Relaxed structures: Ge3SiC

In Ge3SiC, one Si atom in 8 (site 1 of 2) was replaced by Al or Sb. All runs used one cell of 40 atoms, in which the atoms and the lattice relaxed.

Ge3SiC (R3m), relaxed in PBEsol (GPAW):
{"group": "R3m", "cell": {"a": 3.684, "c": 45.716}, "sites": [["C", "3a", 0, 0, 0.0492], ["C", "3a", 0, 0, 0.2008], ["Ge", "3a", 0, 0, 0.0056], ["Ge", "3a", 0, 0, 0.2447], ["Ge", "3a", 0, 0, 0.3953], ["Ge", "3a", 0, 0, 0.4489], ["Ge", "3a", 0, 0, 0.6502], ["Ge", "3a", 0, 0, 0.8548], ["Si", "3a", 0, 0, 0.5984], ["Si", "3a", 0, 0, 0.8021]]}

Al substituting for Si (site 1 of 2) in Ge3SiC (R3m), 1 in 8, spin-polarized, relaxed in PBEsol (GPAW):
{"group": "R3m", "cell": {"a": 7.332, "c": 46.195}, "sites": [["Al", "3a", 0, 0, 0.1008], ["C", "3a", 0, 0, 0.549], ["C", "3a", 0, 0, 0.7011], ["C", "9b", 0.0057, 0.5029, 0.55], ["C", "9b", 0.1688, 0.3375, 0.0332], ["Ge", "3a", 0, 0, 0.1527], ["Ge", "3a", 0, 0, 0.3533], ["Ge", "3a", 0, 0, 0.5058], ["Ge", "3a", 0, 0, 0.7445], ["Ge", "3a", 0, 0, 0.8966], ["Ge", "3a", 0, 0, 0.9497], ["Ge", "9b", 0.0012, 0.5006, 0.7429], ["Ge", "9b", 0.0029, 0.5014, 0.3545], ["Ge", "9b", 0.0034, 0.5017, 0.5069], ["Ge", "9b", 0.1669, 0.3337, 0.4831], ["Ge", "9b", 0.1673, 0.3345, 0.2818], ["Ge", "9b", 0.1679, 0.3358, 0.2287], ["Si", "3a", 0, 0, 0.3013], ["Si", "9b", 0.0021, 0.501, 0.3023], ["Si", "9b", 0.003, 0.5015, 0.0983]]}

Sb substituting for Si (site 1 of 2) in Ge3SiC (R3m), 1 in 8, relaxed in PBEsol (GPAW):
{"group": "R3m", "cell": {"a": 7.408, "c": 46.024}, "sites": [["C", "3a", 0, 0, 0.5493], ["C", "3a", 0, 0, 0.7003], ["C", "9b", 0.0013, 0.5007, 0.6996], ["C", "9b", 0.0071, 0.5036, 0.5499], ["Ge", "3a", 0, 0, 0.1569], ["Ge", "3a", 0, 0, 0.3536], ["Ge", "3a", 0, 0, 0.5059], ["Ge", "3a", 0, 0, 0.7437], ["Ge", "3a", 0, 0, 0.8966], ["Ge", "3a", 0, 0, 0.9497], ["Ge", "9b", 0.0003, 0.5002, 0.3542], ["Ge", "9b", 0.0026, 0.5013, 0.1499], ["Ge", "9b", 0.0117, 0.5058, 0.5067], ["Ge", "9b", 0.1673, 0.3347, 0.2821], ["Ge", "9b", 0.1681, 0.3362, 0.2286], ["Ge", "9b", 0.177, 0.3539, 0.076], ["Sb", "3a", 0, 0, 0.1011], ["Si", "3a", 0, 0, 0.3012], ["Si", "9b", 0.0008, 0.5004, 0.302], ["Si", "9b", 0.1686, 0.3372, 0.4315]]}
